Relaxed structures: Zn4Al

Films of Zn4Al were cut with (0001) or (10-11) faces. Each has the bulk's composition, and bare surfaces. Indices refer to the conventional cell of the ordered crystal (R-3m). On the cubic axes of the simpler crystal in which Al and Zn aren't told apart, (0001) is of the type {111} and (10-11) is of the type {733}. The in-plane lattice was held at the bulk's, and all atoms relaxed.

Zn4Al (R-3m), relaxed in PBEsol:
{"group": "R-3m", "cell": {"a": 2.779, "c": 32.744}, "sites": [["Al", "3a", 0, 0, 0], ["Zn", "6c", 0, 0, 0.1996], ["Zn", "6c", 0, 0, 0.4014]]}

The (0001) surface of Zn4Al (R-3m), 10.9 Å film, relaxed in r2SCAN:
5
Lattice="2.7839 0 0 -1.392 2.411 0 0 0 21.7596" pbc="T T F"
Zn 0 0 6.396
Zn 0 1.607 8.635
Al 1.392 0.804 10.88
Zn 0 0 13.124
Zn 0 1.607 15.364

The (0001) surface of Zn4Al (R-3m), 10.9 Å film, relaxed in PBEsol:
5
Lattice="2.7795 0 0 -1.3897 2.4071 0 0 0 21.7596" pbc="T T F"
Zn 0 0 6.436
Zn 0 1.605 8.643
Al 1.39 0.802 10.88
Zn 0 0 13.116
Zn 0 1.605 15.324

The (10-11) surface of Zn4Al (R-3m), 9.6 Å film, relaxed in r2SCAN:
20
Lattice="2.7839 0 0 -1.392 10.9834 0 0 0 22.1287" pbc="T T F"
Zn 1.392 9.167 6.432
Zn 1.392 6.802 7.354
Al 1.392 0.186 7.451
Zn 0 4.692 7.609
Zn 0 2.225 8.491
Zn 0 8.66 8.758
Zn 1.392 4.11 9.835
Zn 0 6.33 9.933
Al 1.392 10.73 9.884
Zn 1.392 1.781 10.989
Zn 1.392 8.316 11.14
Zn 0 3.768 12.196
Al 0 10.351 12.245
Zn 1.392 5.988 12.294
Zn 0 1.438 13.371
Zn 0 7.873 13.638
Zn 0 5.406 14.519
Al 1.392 9.911 14.678
Zn 1.392 3.296 14.775
Zn 1.392 0.931 15.696

The (10-11) surface of Zn4Al (R-3m), 9.6 Å film, relaxed in PBEsol:
20
Lattice="2.7795 0 0 -1.3897 10.9439 0 0 0 22.1287" pbc="T T F"
Zn 1.39 9.106 6.445
Al 1.39 0.187 7.432
Zn 1.39 6.761 7.385
Zn 0 4.649 7.608
Zn 0 2.222 8.491
Zn 0 8.629 8.769
Zn 1.39 4.094 9.852
Zn 0 6.303 9.921
Al 1.39 10.698 9.88
Zn 1.39 1.781 10.989
Zn 1.39 8.281 11.14
Zn 0 3.759 12.208
Al 0 10.308 12.249
Zn 1.39 5.967 12.277
Zn 0 1.433 13.359
Zn 0 7.839 13.637
Zn 0 5.413 14.52
Zn 1.39 3.3 14.743
Al 1.39 9.875 14.697
Zn 1.39 0.956 15.684
